Computed properties of Nb4RuAlC2 (P-6m2)

Nb4RuAlC2 was built from Zr4RuAlC2 (P-6m2; itself made from Zr2AlC by substitution) by replacing Zr by Nb.

How was it computed?
The DFT code relaxed the cell in r2SCAN, with the DFT code's soft PAW datasets, plane waves to 500 eV, Gaussian smearing of 0.1 eV. A copy was also relaxed with the hybrid HSE06 and PBEsol.

Computing times, on virtual CPUs of a shared Intel Xeon server
Method | k-points | One run
r2SCAN | 12×12×3 | 80 s on 1 CPU
PBEsol | 12×12×3 | 62 s on 1 CPU
r2SCAN+SOC | 12×12×3 | 2.4 min on 1 CPU
HSE06 | 10×10×3 | 83 s on 4 CPUs
HSE12s | 10×10×3 | 86 s on 4 CPUs
One run is the wall time to compute the 8-atom cell from scratch, at fixed geometry with those k-points, plus any analysis of its bands, orbitals and charges, which differs between methods.

The formation energy's elemental references include diamond-cubic C. HSE06 tends to make a metal's bands too wide and its moments too large, so a GGA is often nearer to measurement. The density of states is a broadened average over interpolated bands, and can be 20% or more from the value at the Fermi level itself.

Where are the atoms?
The crystal is hexagonal (P-6m2). Its primitive cell in POSCAR format:
Nb4RuAlC2
1.0
3.0907 0 0
-1.5453 2.6766 0
0 0 13.723
C Al Nb Ru
2 1 4 1
Direct
0.6667 0.3333 0.7553
0.6667 0.3333 0.2447
0 0 0.5
0 0 0.8467
0.3333 0.6667 0.3363
0.3333 0.6667 0.6637
0 0 0.1533
0.3333 0.6667 0

What is known of its stability?
At 0 K, PBEsol finds an imaginary vibration in a supercell of 400 atoms, which may only come from too few k-points.

What does the calculation predict?
Formation energy (eV/atom): r2SCAN gives −0.535, HSE06 gives −0.582, PBEsol gives −0.493
Volume per atom (Å³): r2SCAN gives 14.19, HSE06 gives 13.99, PBEsol gives 13.93
Bulk modulus (GPa): PBEsol gives 218
Density of states at E_F (states/eV per atom): r2SCAN gives 0.46, HSE06 gives 0.36, PBEsol gives 0.48
Shear modulus (GPa): PBEsol gives 108
Debye temperature from elasticity (K): PBEsol gives 513

It has no band gap in r2SCAN, and the states at the Fermi level are mainly Nb d and Ru d. It has none in HSE06 or HSE12s either.